HfAg (Pmma)

This crystal was built from HfPd (Pmma) by replacing Pd by Ag.

How was it computed?
Our DFT code relaxed the cell in r2SCAN, with our DFT code's soft PAW datasets, plane waves to 500 eV, Gaussian smearing of 0.1 eV. A copy was also relaxed with the hybrid HSE06 (our DFT code).

Computing times, on virtual CPUs of a shared AMD EPYC server
Method | k-points | One run
r2SCAN (our DFT code) | 9×13×8 | 70 s on 1 CPU
r2SCAN (VASP) | 9×13×8 | not given
r2SCAN+SOC (our DFT code) | 9×13×8 | 70 s on 2 CPUs
HSE03+SOC (our DFT code) | 7×11×7 | 88 s on 16 CPUs
HSE06 (our DFT code) | 7×11×7 | 42 s on 6 CPUs
One run is the wall time to compute the 4-atom cell from scratch, at fixed geometry with those k-points, plus any analysis of its bands, orbitals and charges, which differs between methods.

The plasma energy is the unscreened one, from the bands' slopes on the Fermi surface, which was sampled on a fine grid of its own, and not on the k-mesh. It is not the plasmon's energy, which is shifted by transitions between bands. Among metals that have been measured, Drude fits to optical data mostly come within 10% of such values for simple and noble metals. They are up to about 40% lower for transition metals and their compounds, and lower still for strongly correlated ones. The mean over directions is a root mean square. Spin-orbit coupling can matter with Hf: in tests on metals with 5d elements, it lowered the plasma energy by 5% typically and 17% at most. The product ρλ of resistivity and mean free path follows from the Fermi surface alone, which was sampled on a fine grid of its own, and not on the k-mesh. It assumes one mean free path λ for all electrons, and gives neither ρ nor λ by itself. The smaller it is, the less resistivity a thin film's or wire's surfaces add. As a guide to real films it is rough: among metals that have been measured, fits to resistivity against thickness match it for some, and are larger for most, at times tenfold. The mean over directions is a harmonic one. Spin-orbit coupling can matter with Hf: in tests on W and Pt, it raised ρλ by 10 to 25%. HSE06 tends to make a metal's bands too wide and its moments too large, so a GGA is often nearer to measurement.

What does the calculation predict?
Formation energy (eV/atom): r2SCAN gives 0.110, HSE06 gives 0.157
Volume per atom (Å³): r2SCAN gives 19.24, HSE06 gives 19.60
Drude plasma energy (mean over directions), in eV: r2SCAN gives 4.83
Resistivity times mean free path, ρλ (mean over directions), in 10⁻¹⁶ Ω m²: r2SCAN gives 10.2

It has no band gap in r2SCAN, and the states at the Fermi level are mainly Hf d. It has none in HSE03+SOC or HSE06 either. VdW-DF2 in the program VASP has no result, as its relaxation didn't settle in 14 steps.

What is known of its stability?
At 0 K, PBEsol in our DFT code finds no imaginary vibration in a supercell of 96 atoms. In r2SCAN it is unstable against its elements.

Where are the atoms?
The crystal is orthorhombic, Pmma (No. 51), with a = 4.954 Å, b = 2.995 Å, c = 5.187 Å. Its sites are Ag 2f (1/4, 1/2, 0.313); Hf 2e (3/4, 0, 0.202).